Relaxed structures: Li3ZnSn

Films of Li3ZnSn with (11-20) faces were cut to different thicknesses. Each has the bulk's composition, and bare surfaces. The in-plane lattice was held at the bulk's, and all atoms relaxed.

The (11-20) surface of Li3ZnSn (R3m), 4.6 Å film, relaxed in PBE (GPAW):
10
Lattice="7.0708 -0.0049 0 -1.2003 5.2739 0 0 0 15.2766" pbc="T T F"
Li 0.273 1.456 6.285
Li 5.633 3.734 6.333
Sn 4.799 0.409 6.614
Li 2.943 2.655 6.598
Zn 1.028 4.919 6.732
Zn 5.163 2.279 8.545
Li 0.008 0.02 8.679
Sn 0.664 3.048 8.662
Li 2.698 1.1 8.944
Li 3.208 4.09 8.991

The (11-20) surface of Li3ZnSn (R3m), 6.8 Å film, relaxed in PBE (GPAW):
15
Lattice="7.0708 -0.0049 0 -1.2003 5.2739 0 0 0 17.5532" pbc="T T F"
Li 0.27 1.388 6.105
Sn 4.743 0.569 6.361
Li 2.898 2.782 6.368
Li 5.591 3.616 6.542
Zn 1.039 4.839 6.606
Li 0.091 0.086 8.777
Li 2.727 1.105 8.777
Zn 5.213 1.87 8.777
Sn 0.662 3.1 8.777
Li 3.318 4.335 8.777
Zn 1.039 4.839 10.948
Li 5.591 3.616 11.011
Sn 4.743 0.569 11.192
Li 2.898 2.782 11.185
Li 0.27 1.388 11.448

The (11-20) surface of Li3ZnSn (R3m), 9.1 Å film, relaxed in PBE (GPAW):
20
Lattice="7.0708 -0.0049 0 -1.2003 5.2739 0 0 0 19.8297" pbc="T T F"
Li 0.257 1.417 6.104
Sn 4.787 0.523 6.495
Li 5.557 3.629 6.512
Li 2.884 2.672 6.585
Zn 1.024 5.011 6.683
Li 0.049 0.093 8.641
Sn 0.693 3.055 8.599
Zn 5.141 2.059 8.794
Li 3.304 4.218 8.815
Li 2.722 1.034 8.978
Li 5.657 3.668 10.852
Li 0.368 1.583 11.014
Zn 1.005 4.698 11.036
Sn 4.829 0.415 11.231
Li 2.984 2.727 11.189
Zn 5.16 2.372 13.147
Li 7.02 0.032 13.245
Li 2.621 0.995 13.318
Sn 0.651 3.163 13.335
Li 3.192 4.051 13.726
